Relaxed structures: Mg4Se3S

In Mg4Se3S, every Mg atom was replaced by Mn, Zn or Hg. Each began in the structure of Mg4Se3S, and the atoms and the lattice relaxed within its symmetry.

Mg4Se3S (P-43m), relaxed in PBEsol (VASP):
{"group": "P-43m", "cell": {"a": 5.864}, "sites": [["Mg", "4e", 0.2433, 0.2433, 0.7567], ["S", "1a", 0, 0, 0], ["Se", "3c", 0, 0.5, 0.5]]}

Mg4Se3S (P-43m), relaxed in GAM (VASP):
{"group": "P-43m", "cell": {"a": 5.945}, "sites": [["Mg", "4e", 0.2424, 0.2424, 0.7576], ["S", "1a", 0, 0, 0], ["Se", "3c", 0, 0.5, 0.5]]}

Mg4Se3S (P-43m), relaxed in r2SCANh (VASP):
{"group": "P-43m", "cell": {"a": 5.859}, "sites": [["Mg", "4e", 0.2435, 0.2435, 0.7565], ["S", "1a", 0, 0, 0], ["Se", "3c", 0, 0.5, 0.5]]}

Mn4Se3S (P-43m), spin-polarized, not the ground state, relaxed in GAM (VASP):
{"group": "P-43m", "cell": {"a": 5.98}, "sites": [["Mn", "4e", 0.2419, 0.2419, 0.7581], ["S", "1a", 0, 0, 0], ["Se", "3c", 0, 0.5, 0.5]]}

Mn4Se3S (P-43m), spin-polarized, not the ground state, relaxed in r2SCAN (GPAW):
{"group": "P-43m", "cell": {"a": 5.859}, "sites": [["Mn", "4e", 0.2428, 0.2428, 0.7572], ["S", "1a", 0, 0, 0], ["Se", "3c", 0, 0.5, 0.5]]}

Zn4Se3S (P-43m), relaxed in PBEsol (VASP):
{"group": "P-43m", "cell": {"a": 5.571}, "sites": [["S", "1a", 0, 0, 0], ["Se", "3c", 0, 0.5, 0.5], ["Zn", "4e", 0.2432, 0.2432, 0.7568]]}

Hg4Se3S (P-43m), relaxed in PBEsol (VASP):
{"group": "P-43m", "cell": {"a": 6.08}, "sites": [["Hg", "4e", 0.2437, 0.2437, 0.7563], ["S", "1a", 0, 0, 0], ["Se", "3c", 0, 0.5, 0.5]]}

Mn4Se3S (P-43m), held on the lattice of Mg4Se3S, spin-polarized, relaxed in PBEsol (VASP):
{"group": "P-43m", "cell": {"a": 5.864}, "sites": [["Mn", "4e", 0.242, 0.242, 0.758], ["S", "1a", 0, 0, 0], ["Se", "3c", 0, 0.5, 0.5]]}
